NbMoB4 (P6/mmm)

The starting structure is that of MoB2 (P6/mmm), with 1/2 of the Mo replaced by Nb in one ordered arrangement.

How was it computed?
The geometry is from PBEsol (GPAW, 500 eV cutoff) under symmetry constraints. Values from the machine-learned potential SevenNet-l3i5 follow a separate relaxation.

Computing times, on virtual CPUs of a shared server
Method | k-points | One run
PBEsol (GPAW) | 14×14×6 | 81 s on 2 CPUs
SevenNet-l3i5 | n/a | under 1 s on 1 CPU
One run is the wall time to compute the 6-atom cell from scratch, at fixed geometry with those k-points, plus any analysis of its bands, orbitals and charges, which differs between methods.

The density of states is a broadened average over interpolated bands, and can be 20% or more from the value at the Fermi level itself.

Where are the atoms?
The crystal is hexagonal (P6/mmm). Its primitive cell in fractional coordinates:
a, b, c = 3.075, 3.075, 6.476 Å; α, β, γ = 90°, 90°, 120°
B 0.6667 0.3333 0.2522
B 0.3333 0.6667 0.2522
B 0.6667 0.3333 0.7478
B 0.3333 0.6667 0.7478
Nb 0 0 0
Mo 0 0 0.5

What does the calculation predict?
Property | Method and value
Formation energy (eV/atom) | PBEsol gives −0.570, SevenNet-l3i5 gives −0.485
Volume per atom (Å³) | PBEsol gives 8.84, SevenNet-l3i5 gives 9.10
Bulk modulus (GPa) | PBEsol gives 312, SevenNet-l3i5 gives 292
Density of states at E_F (states/eV per atom) | PBEsol gives 0.40
Shear modulus (GPa) | PBEsol gives 193, SevenNet-l3i5 gives 90
Highest phonon at Γ (cm⁻¹) | PBEsol gives 823, SevenNet-l3i5 gives 753

It has no band gap in PBEsol, and the states at the Fermi level are mainly Mo d and Nb d.

What is known of its stability?
At 0 K, PBEsol finds no imaginary vibration at the zone centre, though SevenNet-l3i5 finds it unstable, with imaginary vibration in a supercell of 24 atoms (down to 107i cm⁻¹).